Relaxed structures: TiMoN

The Ti and Mo atoms of TiMoN were arranged in different patterns on the sites that they share. All patterns used one cell of 12 atoms with 8 of these sites, and the atoms and the lattice relaxed.

TiMoN (F222), relaxed in PBE (Quantum ESPRESSO):
{"group": "F222", "cell": {"a": 6.005, "b": 6.006, "c": 8.023}, "sites": [["Mo", "8g", 0, 0, 0.2407], ["N", "4b", 0, 0, 0.5], ["N", "4c", 0.25, 0.25, 0.25], ["Ti", "8h", 0.25, 0.25, 0.51]]}

TiMoN (Imma), relaxed in PBE (Quantum ESPRESSO):
{"group": "Imma", "cell": {"a": 4.178, "b": 4.308, "c": 8.095}, "sites": [["Mo", "4e", 0, 0.25, 0.6365], ["N", "4e", 0, 0.25, 0.375], ["Ti", "4e", 0, 0.25, 0.127]]}

TiMoN (I41md), relaxed in PBE (Quantum ESPRESSO):
{"group": "I4_1md", "cell": {"a": 4.229, "c": 8.181}, "sites": [["Mo", "4a", 0, 0, 0.2475], ["N", "4a", 0, 0, 0.5013], ["Ti", "4a", 0, 0, 0.7512]]}

TiMoN (C2), relaxed in PBE (Quantum ESPRESSO):
{"group": "C2", "cell": {"a": 5.979, "b": 8.151, "c": 5.997, "beta": 90.82}, "sites": [["Mo", "2a", 0, 0.7541, 0], ["Mo", "2b", 0, 0.7431, 0.5], ["Mo", "4c", 0.2406, 0.5055, 0.7446], ["N", "2a", 0, 0.4999, 0], ["N", "2b", 0, 0.0014, 0.5], ["N", "4c", 0.2446, 0.2478, 0.7503], ["Ti", "2a", 0, 0.2475, 0], ["Ti", "2b", 0, 0.2468, 0.5], ["Ti", "4c", 0.2425, 0.0003, 0.7541]]}
